Relaxed structures: Ga2TeSe

Sheets with different numbers of (0001) layers were taken from layered Ga2TeSe, stacked as in the bulk. Indices refer to the conventional cell of the ordered crystal (P-3m1). Each sheet stands free in vacuum, and its atoms and in-plane lattice relaxed.

Ga2TeSe (P-3m1), relaxed in r2SCAN+D3(BJ) (VASP):
{"group": "P-3m1", "cell": {"a": 3.92, "c": 16.499}, "sites": [["Ga", "2d", "1/3", "2/3", 0.6874], ["Ga", "2d", "1/3", "2/3", 0.8346], ["Se", "2d", "1/3", "2/3", 0.0998], ["Te", "2d", "1/3", "2/3", 0.3928]]}

Ga2TeSe (P-3m1), relaxed in PBE+D4 (CP2K):
{"group": "P-3m1", "cell": {"a": 3.937, "c": 16.142}, "sites": [["Ga", "2d", "1/3", "2/3", 0.6859], ["Ga", "2d", "1/3", "2/3", 0.8375], ["Se", "2d", "1/3", "2/3", 0.0942], ["Te", "2d", "1/3", "2/3", 0.3977]]}

A sheet of Ga2TeSe (P-3m1), 1 layer, relaxed in PBE+D3(BJ) (GPAW):
4
Lattice="3.9325 0 0 -1.9663 3.4057 0 0 0 17.8953" pbc="T T F"
Se 0 2.27 6.487
Ga 1.966 1.135 7.604
Ga 1.966 1.135 10.055
Te 0 2.27 11.406

A sheet of Ga2TeSe (P-3m1), 1 layer, relaxed in r2SCAN+D3(BJ) (VASP):
4
Lattice="3.9191 0 0 -1.9596 3.3941 0 0 0 17.8953" pbc="T T F"
Se 0 2.263 6.527
Ga 1.96 1.131 7.614
Ga 1.96 1.131 10.042
Te 0 2.263 11.368

A sheet of Ga2TeSe (P-3m1), 1 layer, relaxed in PBE+D4 (CP2K):
4
Lattice="3.9292 0 0 -1.9646 3.4028 0 0 0 17.8953" pbc="T T F"
Se 0 2.269 6.495
Ga 1.965 1.134 7.61
Ga 1.965 1.134 10.044
Te 0 2.269 11.403

A sheet of Ga2TeSe (P-3m1), 2 layers, relaxed in PBE+D3(BJ) (GPAW):
8
Lattice="3.9316 0 0 -1.9658 3.4048 0 0 0 26.1186" pbc="T T F"
Se 0 2.27 6.474
Ga 1.966 1.135 7.589
Ga 1.966 1.135 10.04
Te 0 2.27 11.391
Te 1.966 1.135 14.727
Ga 0 2.27 16.078
Ga 0 2.27 18.529
Se 1.966 1.135 19.644

A sheet of Ga2TeSe (P-3m1), 2 layers, relaxed in r2SCAN+D3(BJ) (VASP):
8
Lattice="3.9206 0 0 -1.9603 3.3953 0 0 0 26.1186" pbc="T T F"
Se 0 2.264 6.449
Ga 1.96 1.132 7.534
Ga 1.96 1.132 9.962
Te 0 2.264 11.286
Te 1.96 1.132 14.833
Ga 0 2.264 16.157
Ga 0 2.264 18.585
Se 1.96 1.132 19.67

A sheet of Ga2TeSe (P-3m1), 2 layers, relaxed in PBE+D4 (CP2K):
8
Lattice="3.9303 0 0 -1.9651 3.4037 0 0 0 26.1186" pbc="T T F"
Se 0 2.269 6.465
Ga 1.965 1.135 7.58
Ga 1.965 1.135 10.026
Te 0 2.269 11.382
Te 1.965 1.135 14.736
Ga 0 2.269 16.093
Ga 0 2.269 18.538
Se 1.965 1.135 19.653

A sheet of Ga2TeSe (P-3m1), 3 layers, relaxed in PBE+D3(BJ) (GPAW):
12
Lattice="3.9332 0 0 -1.9666 3.4063 0 0 0 34.1554" pbc="T T F"
Se 0 2.271 6.485
Ga 1.967 1.135 7.599
Ga 1.967 1.135 10.049
Te 0 2.271 11.399
Te 1.967 1.135 14.724
Ga 0 2.271 16.073
Ga 0 2.271 18.522
Se 1.967 1.135 19.631
Se 0 2.271 22.749
Ga 1.967 1.135 23.861
Ga 1.967 1.135 26.311
Te 0 2.271 27.662

A sheet of Ga2TeSe (P-3m1), 3 layers, relaxed in r2SCAN+D3(BJ) (VASP):
12
Lattice="3.9195 0 0 -1.9597 3.3944 0 0 0 34.1554" pbc="T T F"
Se 0 2.263 6.323
Ga 1.96 1.131 7.409
Ga 1.96 1.131 9.84
Te 0 2.263 11.166
Te 1.96 1.131 14.792
Ga 0 2.263 16.119
Ga 0 2.263 18.549
Se 1.96 1.131 19.631
Se 0 2.263 22.948
Ga 1.96 1.131 24.035
Ga 1.96 1.131 26.465
Te 0 2.263 27.789

A sheet of Ga2TeSe (P-3m1), 3 layers, relaxed in PBE+D4 (CP2K):
12
Lattice="3.9309 0 0 -1.9655 3.4043 0 0 0 34.1554" pbc="T T F"
Se 0 2.27 6.495
Ga 1.965 1.135 7.61
Ga 1.965 1.135 10.037
Te 0 2.27 11.394
Te 1.965 1.135 14.733
Ga 0 2.27 16.089
Ga 0 2.27 18.518
Se 1.965 1.135 19.63
Se 0 2.27 22.752
Ga 1.965 1.135 23.865
Ga 1.965 1.135 26.293
Te 0 2.27 27.651
